Relaxed structures: ZnTe

One point defect at a time was put into ZnTe: Te vacancy (site 1 of 3); Zn vacancy (site 1 of 3); Te interstitial. The perfect cell has 36 atoms. Its lattice was held, and the atoms relaxed.

A neutral Te vacancy (site 1 of 3) in ZnTe (P63mc), 36-atom cell, relaxed in PBEsol (VASP):
35
Lattice="0 7.4272 0 -6.4321 -3.7136 0 0 0 21.0563" pbc="T T T"
Zn -3.837 0.305 0.165
Zn -2.595 4.019 0.165
Te 0 0.157 2.285
Te -4.295 0.12 2.685
Te -2.137 3.834 2.685
Zn -2.038 -1.045 3.455
Zn 0 2.447 3.483
Zn -4.394 2.669 3.455
Te -2.129 -1.177 6.098
Te -4.303 2.537 6.098
Te 0 2.518 6.112
Zn -4.278 -2.428 7.012
Zn -2.154 1.286 7.012
Zn 0 4.997 7.003
Te 0 4.913 9.633
Te -2.145 1.209 9.652
Te -4.287 4.923 9.652
Zn -4.294 -0.033 10.557
Zn -2.138 3.68 10.557
Zn 0 7.372 10.552
Te -4.289 -0.112 13.201
Te -2.143 3.601 13.201
Te 0 7.245 13.203
Zn -2.117 1.115 14.062
Zn -4.315 4.828 14.062
Zn 0 4.763 14.207
Te -2.078 1.04 16.685
Te -4.354 4.753 16.685
Te 0 4.595 16.875
Zn -4.248 2.251 17.466
Zn -2.184 5.964 17.466
Zn 0 2.09 18.056
Te -2.056 -1.161 20.096
Te -4.376 2.553 20.096
Zn 0 0.819 20.213

A neutral Zn vacancy (site 1 of 3) in ZnTe (P63mc), 36-atom cell, relaxed in PBEsol (VASP):
{"group": "P31m", "cell": {"a": 7.427, "c": 21.056}, "sites": [["Te", "1a", 0, 0, 0.2916], ["Te", "1a", 0, 0, 0.9474], ["Te", "2b", "1/3", "2/3", 0.2905], ["Te", "2b", "1/3", "2/3", 0.9562], ["Te", "3c", 0, 0.3105, 0.7965], ["Te", "3c", 0, 0.3332, 0.4593], ["Te", "3c", 0, 0.6668, 0.6283], ["Te", "3c", 0, 0.6684, 0.1226], ["Zn", "1a", 0, 0, 0.1658], ["Zn", "2b", "1/3", "2/3", 0.1642], ["Zn", "2b", "1/3", "2/3", 0.8286], ["Zn", "3c", 0, 0.3338, 0.6729], ["Zn", "3c", 0, 0.334, 0.3336], ["Zn", "3c", 0, 0.6663, 0.5026], ["Zn", "3c", 0, 0.676, 0.9952]]}

A neutral Te interstitial in ZnTe (P63mc), 36-atom cell, relaxed in PBEsol (VASP):
37
Lattice="0 7.4272 0 -6.4321 -3.7136 0 0 0 21.0563" pbc="T T T"
Zn -6.395 -3.68 0.005
Zn -4.242 0.062 0.025
Zn -2.129 3.761 0.018
Te -4.254 0 2.639
Te -6.411 3.68 2.613
Te -2.124 3.704 2.633
Zn -6.401 -1.272 3.445
Zn -4.266 2.475 3.507
Zn -2.123 6.172 3.513
Te -6.399 -1.359 6.042
Te -4.281 2.436 6.108
Te -2.116 6.126 6.12
Zn -6.402 1.097 6.87
Zn -2.142 1.196 6.941
Zn -4.253 4.904 7.025
Te -6.37 0.968 9.465
Te -2.113 1.165 9.544
Te -4.24 4.878 9.648
Zn -6.391 3.466 10.145
Zn -2.105 3.611 10.528
Zn -4.209 -0.051 10.585
Te -0.889 6.661 12.554
Te -6.274 -1.957 12.815
Te -4.109 0.483 13.217
Te -2.447 3.984 13.173
Zn -0.022 4.831 14.111
Zn -4.171 -1.919 14.245
Zn -1.999 1.668 14.262
Te -6.42 1.317 16.699
Te -4.272 -2.364 16.774
Te -2.079 1.33 16.796
Zn -2.112 -1.173 17.607
Zn -4.266 2.549 17.553
Zn -6.39 -1.117 17.664
Te -2.11 -1.189 20.208
Te -4.26 2.525 20.171
Te -6.396 -1.18 20.254
